Relaxed structures: SnSi3O8

The Sn and Si atoms of SnSi3O8 were arranged in different patterns on the sites that they share. All patterns used one cell of 24 atoms with 8 of these sites, and the atoms and the lattice relaxed.

SnSi3O8 (Pmmm), relaxed in PBE:
{"group": "Pmmm", "cell": {"a": 2.827, "b": 6.219, "c": 6.28}, "sites": [["O", "2m", 0, 0.2785, 0], ["O", "2n", 0, 0.1901, 0.5], ["O", "2s", 0.5, 0, 0.1927], ["O", "2t", 0.5, 0.5, 0.3245], ["Si", "1a", 0, 0, 0], ["Si", "1d", 0.5, 0, 0.5], ["Si", "1g", 0, 0.5, 0.5], ["Sn", "1f", 0.5, 0.5, 0]]}
